Relaxed structures: C16H11ClO

In C16H11ClO, every Cl atom was replaced by Br or I. Each began in the structure of C16H11ClO, and the atoms and the lattice relaxed within its symmetry.

C16H11ClO (P1), relaxed in HSE06+D3 (VASP):
29
Lattice="-3.9439 0.0155 -0.0369 1.5291 -6.264 0.0215 1.4218 0.6958 12.1058" pbc="T T T"
C -2.151 -4.208 -0.01
H -2.681 -1.054 0.015
O -2.447 -5.373 0.224
C -1.899 -1.798 0.2
H -1.136 -1.284 0.791
C -2.417 -3.035 0.869
C 0.917 -3.228 2.088
H -2.75 -0.439 2.069
H 0.639 -4.258 2.303
C -3.168 -0.868 2.966
C 0.577 -2.266 3.119
H -1.849 -5.212 3.908
C 0.418 -0.03 4.028
C 0.014 -2.747 4.308
H -0.139 -3.813 4.427
C -0.144 -0.54 5.189
C -0.344 -1.904 5.343
H -0.776 -2.296 6.254
Cl 0.916 -5.721 6.461
H 1.412 -3.466 7.903
H -2.309 -1.011 8.045
C 1.022 -2.961 8.778
C 1.154 -1.575 8.882
H 0.31 -4.76 9.728
C 0.416 -3.684 9.788
C 0.693 -0.891 9.996
H 0.813 0.182 10.085
C -0.048 -2.993 10.903
C 0.092 -1.612 11.015

C16H11ClO (P1), relaxed in r2SCAN+rVV10 (our DFT code):
29
Lattice="-3.795 -0.0081 0.0135 1.4338 -6.2578 -0.0016 1.2187 0.7114 11.9796" pbc="T T T"
H -2.603 -1.06 0.046
O -2.428 -5.392 0.222
C -1.831 -1.818 0.227
H -1.065 -1.315 0.827
C -2.365 -3.056 0.886
C 0.817 -3.226 2.059
H -2.683 -0.46 2.077
H 0.527 -4.256 2.271
C -3.095 -0.885 2.981
C 0.492 -2.262 3.09
H -1.859 -5.216 3.903
C 0.353 -0.017 3.995
C -0.066 -2.738 4.289
H -0.222 -3.804 4.411
C -0.205 -0.526 5.162
C -0.413 -1.889 5.326
H -0.842 -2.274 6.243
Cl 0.762 -5.681 6.417
H 1.25 -3.46 7.779
H -2.308 -1.028 7.983
C 0.864 -2.958 8.658
C 1.006 -1.571 8.769
H 0.139 -4.762 9.602
C 0.254 -3.685 9.669
C 0.554 -0.889 9.894
H 0.681 0.184 9.99
C -0.201 -2.997 10.791
C -0.047 -1.614 10.912
C -0.892 -3.517 11.978

C16H11BrO (P1), relaxed in HSE06+D3 (VASP):
29
Lattice="-3.9709 0.041 -0.0235 1.5814 -6.2958 0.0166 1.3816 0.6903 12.3489" pbc="T T T"
C -2.139 -4.201 0.014
H -2.699 -1.05 0.031
C -1.912 -1.788 0.219
O -2.421 -5.369 0.251
H -1.154 -1.267 0.812
C -2.421 -3.028 0.889
C 0.937 -3.251 2.093
H -2.787 -0.432 2.088
H 0.669 -4.284 2.308
C -3.196 -0.867 2.987
C 0.589 -2.292 3.124
H -1.833 -5.247 3.929
C 0.416 -0.059 4.04
C 0.033 -2.781 4.313
H -0.112 -3.848 4.429
C -0.133 -0.581 5.201
C -0.326 -1.944 5.354
H -0.753 -2.347 6.263
Br 0.938 -5.699 6.597
H 1.412 -3.453 8.184
H -2.362 -0.975 8.332
C 1.006 -2.951 9.053
C 1.124 -1.564 9.154
H 0.306 -4.755 10.007
C 0.4 -3.677 10.062
C 0.648 -0.881 10.263
H 0.759 0.193 10.349
C -0.078 -2.987 11.171
C 0.047 -1.604 11.28

C16H11BrO (P1), relaxed in r2SCAN+rVV10 (our DFT code):
29
Lattice="-3.8322 0.0147 0.0366 1.4845 -6.2854 -0.009 1.1522 0.7025 12.1812" pbc="T T T"
C -2.108 -4.22 0.027
H -2.626 -1.053 0.065
O -2.411 -5.387 0.253
C -1.851 -1.807 0.25
C -2.379 -3.048 0.908
H -1.089 -1.299 0.853
C 0.834 -3.244 2.055
H -2.729 -0.449 2.103
H 0.552 -4.276 2.266
C -3.138 -0.882 3.005
C 0.497 -2.284 3.085
H -1.864 -5.246 3.925
C 0.341 -0.044 4
C -0.06 -2.77 4.28
H -0.209 -3.837 4.396
C -0.209 -0.566 5.164
C -0.411 -1.929 5.324
H -0.838 -2.326 6.237
Br 0.76 -5.657 6.536
H 1.235 -3.455 8.032
H -2.39 -1.003 8.249
C 0.825 -2.956 8.902
C 0.953 -1.567 9.009
H 0.108 -4.763 9.847
C 0.211 -3.685 9.909
C 0.482 -0.883 10.124
H 0.6 0.191 10.218
C -0.262 -2.995 11.023
C -0.122 -1.61 11.14

C16H11IO (P1), relaxed in r2SCAN+rVV10 (our DFT code):
29
Lattice="-3.9688 0.0195 0.0824 1.5459 -6.2442 -0.0011 1.0605 0.6426 12.5895" pbc="T T T"
C -2.153 -4.173 0.077
H -2.693 -1.01 0.117
O -2.451 -5.343 0.296
C -1.916 -1.759 0.315
H -1.17 -1.251 0.936
C -2.454 -3.006 0.954
C 0.864 -3.226 2.034
H 0.591 -4.266 2.222
H -2.879 -0.419 2.204
C 0.484 -2.294 3.073
C -3.303 -0.881 3.086
H -2.011 -5.238 4.064
C 0.276 -0.085 4.054
C -0.102 -2.821 4.235
H -0.244 -3.894 4.31
C -0.295 -0.647 5.193
C -0.488 -2.019 5.296
H -0.935 -2.457 6.18
I 0.644 -5.645 6.76
H 1.223 -3.455 8.56
H -2.558 -1.001 8.828
C 0.778 -2.958 9.414
C 0.896 -1.569 9.526
H 0.038 -4.769 10.339
C 0.134 -3.69 10.401
C 0.388 -0.887 10.626
H 0.504 0.187 10.726
C -0.375 -3.001 11.5
C -0.244 -1.616 11.624
